Relaxed structures: PtInSi

A uniaxial stress strained PtInSi along [110]. Positive strain is tensile. Indices refer to the conventional cell of the ordered crystal (P4/nmm). The atoms and the rest of the lattice relaxed, so that the only stress is the imposed one.

PtInSi (P4/nmm), -0.75% uniaxial strain along [110], relaxed in r2SCAN (VASP):
{"group": "Cmme", "cell": {"a": 5.995, "b": 6.06, "c": 6.16}, "sites": [["In", "4a", 0.25, 0, 0], ["Pt", "4g", 0, 0.25, 0.6969], ["Si", "4b", 0.25, 0, 0.5]]}

PtInSi (P4/nmm), -0.75% uniaxial strain along [110], relaxed in PBEsol (VASP):
{"group": "Cmme", "cell": {"a": 5.966, "b": 6.031, "c": 6.154}, "sites": [["In", "4a", 0.25, 0, 0], ["Pt", "4g", 0, 0.25, 0.6981], ["Si", "4b", 0.25, 0, 0.5]]}

PtInSi (P4/nmm), +0.75% uniaxial strain along [110], relaxed in r2SCAN (VASP):
{"group": "Cmme", "cell": {"a": 6.021, "b": 6.086, "c": 6.125}, "sites": [["In", "4a", 0.25, 0, 0], ["Pt", "4g", 0, 0.25, 0.3036], ["Si", "4b", 0.25, 0, 0.5]]}

PtInSi (P4/nmm), +0.75% uniaxial strain along [110], relaxed in PBEsol (VASP):
{"group": "Cmme", "cell": {"a": 5.994, "b": 6.056, "c": 6.116}, "sites": [["In", "4a", 0.25, 0, 0], ["Pt", "4g", 0, 0.25, 0.3024], ["Si", "4b", 0.25, 0, 0.5]]}

PtInSi (P4/nmm), +1.5% uniaxial strain along [110], relaxed in r2SCAN (VASP):
{"group": "Cmme", "cell": {"a": 6.003, "b": 6.131, "c": 6.106}, "sites": [["In", "4a", 0.25, 0, 0], ["Pt", "4g", 0, 0.25, 0.3039], ["Si", "4b", 0.25, 0, 0.5]]}

PtInSi (P4/nmm), +1.5% uniaxial strain along [110], relaxed in PBEsol (VASP):
{"group": "Cmme", "cell": {"a": 5.978, "b": 6.102, "c": 6.095}, "sites": [["In", "4a", 0.25, 0, 0], ["Pt", "4g", 0, 0.25, 0.3028], ["Si", "4b", 0.25, 0, 0.5]]}

PtInSi (P4/nmm), +1.5% uniaxial strain along [110], other dimensions held, relaxed in r2SCAN (VASP):
{"group": "Cmme", "cell": {"a": 6.04, "b": 6.131, "c": 6.142}, "sites": [["In", "4a", 0.25, 0, 0], ["Pt", "4g", 0, 0.25, 0.3044], ["Si", "4b", 0.25, 0, 0.5]]}

PtInSi (P4/nmm), +1.5% uniaxial strain along [110], other dimensions held, relaxed in PBEsol (VASP):
{"group": "Cmme", "cell": {"a": 6.011, "b": 6.102, "c": 6.137}, "sites": [["In", "4a", 0.25, 0, 0], ["Pt", "4g", 0, 0.25, 0.3029], ["Si", "4b", 0.25, 0, 0.5]]}
